Relaxed structures: Cs4Au6S5

One point defect at a time was put into Cs4Au6S5: S vacancy (3-fold site); Cs vacancy (13-fold site); Au vacancy. The perfect cell has 30 atoms. Its lattice was held, and the atoms relaxed.

A neutral S vacancy (3-fold site) in Cs4Au6S5 (P31m), 30-atom cell, relaxed in PBEsol:
{"group": "P3", "cell": {"a": 10.236, "c": 10.649}, "sites": [["Au", "3d", 0.1759, 0.4573, 0.4666], ["Au", "3d", 0.2063, 0.5017, 0.9416], ["Au", "3d", 0.4475, 0.1548, 0.9724], ["Au", "3d", 0.4511, 0.1655, 0.4499], ["Cs", "1a", 0, 0, 0.1005], ["Cs", "1a", 0, 0, 0.5767], ["Cs", "3d", 0.0173, 0.5961, 0.2089], ["Cs", "3d", 0.4109, 0.3986, 0.7262], ["S", "1b", "1/3", "2/3", 0.585], ["S", "1c", "2/3", "1/3", 0.0689], ["S", "1c", "2/3", "1/3", 0.5554], ["S", "3d", 0.0131, 0.2537, 0.3465], ["S", "3d", 0.0274, 0.2604, 0.8788]]}

A neutral Cs vacancy (13-fold site) in Cs4Au6S5 (P31m), 30-atom cell, spin-polarized, relaxed in PBEsol:
29
Lattice="0 5.1182 -8.865 0 5.1182 8.865 10.6491 0 0" pbc="T T T"
Cs 2.363 3.017 -5.199
Cs 7.644 3.068 -5.236
Au 4.884 5.712 -4.897
Au 10.313 5.672 -4.924
S 0.761 5.2 -2.96
S 6 5.241 -2.947
Au 4.917 3.277 -2.452
Au 10.188 3.29 -2.538
S 8.963 1.371 -2.223
S 3.783 1.339 -2.042
Au 10.173 6.433 -1.468
Au 4.901 6.591 -1.448
Cs 2.363 4.225 0.013
Cs 7.644 4.168 0.039
S 8.963 7.625 0.076
S 3.783 7.798 0.139
Au 10.188 6.393 1.58
Au 4.917 6.475 1.612
S 3.802 1.178 2.04
S 9.216 1.166 2.02
Au 4.884 3.14 2.498
Au 10.313 3.136 2.45
S 0.761 5.074 3.023
S 6 5.064 3.066
Au 10.173 5.748 4.837
Au 4.901 5.686 4.984
Cs 7.799 2.979 5.16
Cs 0.966 4.896 8.479
Cs 6.354 5.081 8.8

A neutral Au vacancy in Cs4Au6S5 (P31m), 30-atom cell, spin-polarized, relaxed in PBEsol:
29
Lattice="0 5.1182 -8.865 0 5.1182 8.865 10.6491 0 0" pbc="T T T"
Cs 0.865 5.124 -8.822
S 8.999 6.374 -6.683
Cs 7.702 3.065 -5.168
Au 10.219 5.69 -4.859
Au 4.838 5.73 -4.768
Cs 7.672 8.092 -3.64
Cs 2.497 8.133 -3.372
S 0.756 5.113 -2.973
S 5.8 5.176 -2.791
Au 4.861 3.125 -2.512
Au 10.263 3.161 -2.523
Au 10.238 6.46 -1.504
Cs 7.725 4.171 -0.091
Cs 2.488 4.396 -0.072
S 9.062 7.689 0.038
Cs 6.211 10.148 0.038
S 3.608 7.805 0.068
Au 4.899 6.558 1.424
Au 10.258 6.416 1.534
S 3.778 1.307 2.2
Au 10.243 3.165 2.502
Au 4.946 3.252 2.471
S 6.154 5.189 2.802
S 0.821 5.056 2.957
Cs 2.371 8.134 3.547
Au 4.958 5.697 4.71
Au 10.276 5.642 4.839
S 3.808 6.225 6.623
S 9.077 6.339 6.671
